Relaxed structures from a DFT study of Y on Cd's site in CdS (F-43m)

They can include metastable forms and reference structures, such as a clean host or a free molecule. Learned potentials proposed many of the starting structures, and made any amorphous part.

A periodic cell (Cd26S27Y, charge +1), relaxed in r2SCAN:
54
Lattice="-8.8163 0 8.8163 0 8.8163 8.8163 -8.8163 8.8163 0" pbc="T T T"
Cd -2.975 2.982 0.031
Cd -5.832 5.844 0.023
Cd -5.877 2.946 2.94
Cd -2.942 5.883 2.945
Cd -2.978 0.037 2.981
Cd -0.029 2.982 2.973
Cd -8.786 5.837 2.982
Cd -5.845 8.805 2.971
S -4.407 4.404 4.409
S -7.346 7.349 4.41
S -10.279 10.283 4.415
Cd -5.836 0.038 5.833
Cd -8.794 2.978 5.847
Cd -0.027 5.844 5.834
Cd -2.973 8.805 5.846
Cd -2.937 2.949 5.877
Cd -11.744 5.898 5.886
Cd -5.872 5.882 5.872
Cd -8.815 8.819 5.887
Cd -5.889 11.753 5.887
S -7.348 4.414 7.346
S -4.41 7.349 7.348
S -13.217 10.282 7.349
S -7.347 10.28 7.349
S -10.281 7.347 7.35
S -10.28 13.222 7.353
Cd -5.845 2.98 8.783
Cd -2.983 5.843 8.793
Cd -8.816 5.89 8.816
Cd -11.745 8.82 8.816
Cd -5.886 8.82 8.816
Cd -8.816 11.748 8.815
Y -8.812 17.585 8.825
S -10.285 4.415 10.286
S -7.35 7.348 10.283
S -13.221 7.35 10.286
S -16.143 10.318 10.304
S -10.283 10.281 10.285
S -4.412 10.282 10.285
S -13.23 13.219 10.299
S -7.347 13.22 10.281
S -10.334 16.117 10.337
Cd -5.889 5.895 11.743
Cd -8.816 8.821 11.746
Cd -11.747 11.752 11.743
S -10.285 7.352 13.224
S -13.224 10.302 13.226
S -7.352 10.285 13.221
S -16.149 13.221 13.222
S -10.3 13.218 13.228
S -13.224 16.151 13.223
S -13.218 13.22 16.148
S -16.113 16.122 16.114
S -10.302 10.31 16.153

A periodic cell (Cd63S64Y, charge +1), relaxed in r2SCAN:
128
Lattice="-11.755 0 11.755 0 11.755 11.755 -11.755 11.755 0" pbc="T T T"
Cd -2.985 2.989 0.025
Cd -5.873 5.877 0.005
Cd -8.757 8.764 0.017
Cd -5.89 2.949 2.946
Cd -8.81 5.87 2.944
Cd -2.993 0.026 2.994
Cd -0.024 2.992 2.985
Cd -11.734 8.76 2.997
Cd -8.768 11.742 2.986
S -4.405 4.405 4.406
S -7.349 7.349 4.406
S -10.289 10.29 4.409
S -13.22 13.221 4.412
Cd -5.877 0.008 5.877
Cd -8.811 2.949 5.866
Cd -2.944 2.95 5.89
Cd -11.751 5.875 5.883
Cd -5.877 5.881 5.878
Cd -0.005 5.878 5.874
Cd -14.695 8.818 5.891
Cd -8.81 8.816 5.887
Cd -11.755 11.758 5.902
Cd -5.877 11.756 5.878
Cd -8.817 14.698 5.89
S -7.349 4.406 7.349
S -10.291 7.349 7.346
S -4.405 7.35 7.35
S -13.225 10.283 7.349
S -7.347 10.292 7.348
S -16.161 13.218 7.347
S -10.283 13.225 7.35
S -13.217 16.163 7.35
Cd -8.762 0.027 8.759
Cd -5.864 2.95 8.809
Cd -11.735 2.987 8.773
Cd -14.695 5.893 8.816
Cd -8.81 5.894 8.808
Cd -2.944 5.872 8.811
Cd -17.617 8.819 8.813
Cd -11.754 8.824 8.821
Cd -5.888 8.816 8.81
Cd -0.021 8.765 8.758
Cd -2.987 11.741 8.771
Cd -14.689 11.759 8.82
Cd -8.821 11.757 8.821
Cd -11.756 14.691 8.821
Cd -5.891 14.698 8.817
Cd -8.816 17.621 8.815
S -10.29 4.415 10.288
S -13.227 7.35 10.284
S -7.346 7.349 10.291
S -16.16 10.283 10.284
S -10.287 10.286 10.287
S -4.41 10.29 10.291
S -19.097 13.221 10.287
S -13.222 13.222 10.287
S -7.349 13.225 10.284
S -16.16 16.163 10.292
S -10.284 16.16 10.284
S -13.22 19.102 10.291
Cd -8.771 2.99 11.728
Cd -5.882 5.877 11.75
Cd -2.998 8.763 11.736
Cd -11.756 5.907 11.755
Cd -14.689 8.825 11.756
Cd -8.821 8.824 11.754
Cd -17.607 11.759 11.753
Cd -11.755 11.758 11.755
Cd -5.903 11.758 11.756
Cd -14.689 14.692 11.753
Cd -8.821 14.691 11.756
Cd -11.755 17.611 11.754
Y -11.753 23.494 11.757
S -13.222 4.416 13.222
S -16.164 7.35 13.219
S -10.284 7.35 13.226
S -19.1 10.291 13.22
S -13.223 10.286 13.223
S -7.35 10.283 13.227
S -16.16 13.225 13.226
S -10.287 13.222 13.223
S -4.413 13.22 13.223
S -19.1 16.165 13.236
S -13.225 16.16 13.226
S -7.348 16.162 13.218
S -16.175 19.089 13.24
S -10.288 19.101 13.219
S -22.009 13.257 13.256
S -13.269 21.992 13.271
Cd -14.702 5.896 14.702
Cd -8.817 5.893 14.692
Cd -17.623 8.817 14.7
Cd -11.757 8.824 14.689
Cd -5.893 8.819 14.695
Cd -14.689 11.757 14.688
Cd -8.821 11.759 14.689
Cd -17.621 14.698 14.691
Cd -11.754 14.691 14.689
Cd -14.695 17.62 14.694
S -13.219 7.35 16.165
S -16.162 10.293 16.163
S -10.284 10.284 16.161
S -19.096 13.239 16.169
S -13.226 13.226 16.16
S -7.348 13.218 16.163
S -22.027 16.167 16.167
S -16.166 16.163 16.165
S -10.292 16.163 16.161
S -19.1 19.097 16.165
S -13.239 19.088 16.175
S -16.171 22.025 16.172
Cd -14.7 8.817 17.623
Cd -8.816 8.819 17.617
Cd -11.755 11.759 17.607
Cd -14.695 14.698 17.619
Cd -17.633 17.635 17.632
S -13.22 10.292 19.101
S -16.168 13.239 19.098
S -10.29 13.222 19.098
S -19.099 16.164 19.1
S -13.238 16.164 19.101
S -22.026 19.091 19.091
S -16.165 19.097 19.099
S -19.093 22.026 19.093
S -13.254 13.252 22.015
S -16.165 16.164 22.028
S -19.089 19.09 22.025
S -21.994 21.995 21.995

A periodic cell (Cd26S27Y, charge +1), relaxed in HSE06:
54
Lattice="-8.8163 0 8.8163 0 8.8163 8.8163 -8.8163 8.8163 0" pbc="T T T"
Cd -2.975 2.982 0.031
Cd -5.832 5.844 0.023
Cd -5.877 2.946 2.94
Cd -2.942 5.883 2.945
Cd -2.978 0.037 2.981
Cd -0.029 2.982 2.973
Cd -8.786 5.837 2.982
Cd -5.845 8.805 2.971
S -4.407 4.404 4.409
S -7.346 7.349 4.41
S -10.279 10.283 4.415
Cd -5.836 0.038 5.833
Cd -8.794 2.978 5.847
Cd -0.027 5.844 5.834
Cd -2.973 8.805 5.846
Cd -2.937 2.949 5.877
Cd -11.744 5.898 5.886
Cd -5.872 5.882 5.872
Cd -8.815 8.819 5.887
Cd -5.889 11.753 5.887
S -7.348 4.414 7.346
S -4.41 7.349 7.348
S -13.217 10.282 7.349
S -7.347 10.28 7.349
S -10.281 7.347 7.35
S -10.28 13.222 7.353
Cd -5.845 2.98 8.783
Cd -2.983 5.843 8.793
Cd -8.816 5.89 8.816
Cd -11.745 8.82 8.816
Cd -5.886 8.82 8.816
Cd -8.816 11.748 8.815
Y -8.812 17.585 8.825
S -10.285 4.415 10.286
S -7.35 7.348 10.283
S -13.221 7.35 10.286
S -16.143 10.318 10.304
S -10.283 10.281 10.285
S -4.412 10.282 10.285
S -13.23 13.219 10.299
S -7.347 13.22 10.281
S -10.334 16.117 10.337
Cd -5.889 5.895 11.743
Cd -8.816 8.821 11.746
Cd -11.747 11.752 11.743
S -10.285 7.352 13.224
S -13.224 10.302 13.226
S -7.352 10.285 13.221
S -16.149 13.221 13.222
S -10.3 13.218 13.228
S -13.224 16.151 13.223
S -13.218 13.22 16.148
S -16.113 16.122 16.114
S -10.302 10.31 16.153

A periodic cell (Cd26S27Y, net moment 1 μB), relaxed in HSE06:
54
Lattice="-8.8163 0 8.8163 0 8.8163 8.8163 -8.8163 8.8163 0" pbc="T T T"
Cd -2.975 2.982 0.031
Cd -5.832 5.844 0.023
Cd -5.877 2.946 2.94
Cd -2.942 5.883 2.945
Cd -2.978 0.037 2.981
Cd -0.029 2.982 2.973
Cd -8.786 5.837 2.982
Cd -5.845 8.805 2.971
S -4.407 4.404 4.409
S -7.346 7.349 4.41
S -10.279 10.283 4.415
Cd -5.836 0.038 5.833
Cd -8.794 2.978 5.847
Cd -0.027 5.844 5.834
Cd -2.973 8.805 5.846
Cd -2.937 2.949 5.877
Cd -11.744 5.898 5.886
Cd -5.872 5.882 5.872
Cd -8.815 8.819 5.887
Cd -5.889 11.753 5.887
S -7.348 4.414 7.346
S -4.41 7.349 7.348
S -13.217 10.282 7.349
S -7.347 10.28 7.349
S -10.281 7.347 7.35
S -10.28 13.222 7.353
Cd -5.845 2.98 8.783
Cd -2.983 5.843 8.793
Cd -8.816 5.89 8.816
Cd -11.745 8.82 8.816
Cd -5.886 8.82 8.816
Cd -8.816 11.748 8.815
Y -8.812 17.585 8.825
S -10.285 4.415 10.286
S -7.35 7.348 10.283
S -13.221 7.35 10.286
S -16.143 10.318 10.304
S -10.283 10.281 10.285
S -4.412 10.282 10.285
S -13.23 13.219 10.299
S -7.347 13.22 10.281
S -10.334 16.117 10.337
Cd -5.889 5.895 11.743
Cd -8.816 8.821 11.746
Cd -11.747 11.752 11.743
S -10.285 7.352 13.224
S -13.224 10.302 13.226
S -7.352 10.285 13.221
S -16.149 13.221 13.222
S -10.3 13.218 13.228
S -13.224 16.151 13.223
S -13.218 13.22 16.148
S -16.113 16.122 16.114
S -10.302 10.31 16.153

A periodic cell (Cd26S27Y, charge +1), relaxed in DD-RSH-CAM:
54
Lattice="-8.8163 0 8.8163 0 8.8163 8.8163 -8.8163 8.8163 0" pbc="T T T"
Cd -2.969 2.978 0.026
Cd -5.83 5.842 0.018
Cd -5.878 2.947 2.939
Cd -2.978 0.033 2.98
Cd -0.025 2.98 2.969
Cd -8.794 5.836 2.985
Cd -5.842 8.809 2.973
S -4.406 4.406 4.409
S -7.348 7.35 4.404
S -10.279 10.283 4.41
Cd -5.838 0.034 5.835
Cd -0.021 5.843 5.833
Cd -2.972 8.808 5.846
Cd -2.937 2.948 5.879
Cd -8.795 2.975 5.851
Cd -11.745 5.893 5.885
Cd -5.874 5.886 5.873
Cd -8.815 8.822 5.887
Cd -5.887 11.754 5.886
S -7.348 4.411 7.347
S -10.284 7.347 7.348
S -4.405 7.35 7.35
S -7.346 10.283 7.349
S -13.222 10.282 7.351
S -10.279 13.228 7.353
Cd -5.848 2.978 8.787
Cd -2.985 5.841 8.796
Cd -8.817 5.893 8.816
Cd -11.745 8.822 8.816
Cd -5.888 8.822 8.816
Cd -8.816 11.75 8.816
Y -8.812 17.599 8.82
S -10.284 4.412 10.286
S -7.348 7.347 10.286
S -13.227 7.352 10.284
S -16.15 10.302 10.297
S -10.284 10.284 10.284
S -4.409 10.282 10.283
S -13.231 13.216 10.299
S -7.348 13.228 10.28
S -10.319 16.129 10.321
Cd -5.887 5.892 11.745
Cd -8.817 8.823 11.745
Cd -11.747 11.753 11.744
Cd -11.759 5.888 11.759
S -10.283 7.352 13.229
S -13.222 10.301 13.227
S -7.351 10.284 13.225
S -16.149 13.218 13.22
S -10.3 13.214 13.232
S -13.224 16.149 13.225
S -13.216 13.216 16.149
S -16.127 16.132 16.13
S -10.294 10.295 16.16

A periodic cell (Cd26S27Y, net moment 1 μB), relaxed in DD-RSH-CAM:
54
Lattice="-8.8163 0 8.8163 0 8.8163 8.8163 -8.8163 8.8163 0" pbc="T T T"
Cd -2.967 2.974 0.028
Cd -5.83 5.841 0.02
Cd -5.878 2.947 2.939
Cd -2.975 0.035 2.976
Cd -0.027 2.976 2.966
Cd -8.792 5.836 2.985
Cd -5.842 8.807 2.974
S -4.406 4.406 4.409
S -7.348 7.351 4.405
S -10.279 10.282 4.412
Cd -5.841 0.037 5.839
Cd -0.023 5.843 5.833
Cd -2.972 8.806 5.846
Cd -2.937 2.948 5.878
Cd -8.793 2.972 5.853
Cd -11.745 5.893 5.885
Cd -5.874 5.885 5.873
Cd -8.814 8.821 5.888
Cd -5.887 11.753 5.886
S -7.349 4.413 7.348
S -10.284 7.348 7.348
S -7.346 10.284 7.349
S -4.406 7.351 7.351
S -13.22 10.281 7.351
S -10.279 13.227 7.353
Cd -5.85 2.975 8.785
Cd -2.984 5.841 8.794
Cd -8.816 5.893 8.816
Cd -11.744 8.822 8.817
Cd -5.888 8.822 8.816
Cd -8.816 11.749 8.816
Y -8.813 17.611 8.82
S -10.283 4.413 10.285
S -7.348 7.348 10.286
S -13.226 7.352 10.283
S -16.153 10.298 10.294
S -10.284 10.285 10.284
S -4.41 10.281 10.283
S -13.232 13.215 10.298
S -7.349 13.226 10.28
S -10.311 16.133 10.314
Cd -5.888 5.892 11.745
Cd -8.818 8.823 11.744
Cd -11.747 11.752 11.745
Cd -11.759 5.887 11.759
S -10.283 7.353 13.227
S -13.222 10.303 13.227
S -7.352 10.282 13.223
S -16.15 13.217 13.219
S -10.299 13.214 13.233
S -13.224 16.152 13.225
S -13.215 13.215 16.15
S -16.135 16.137 16.138
S -10.292 10.292 16.162
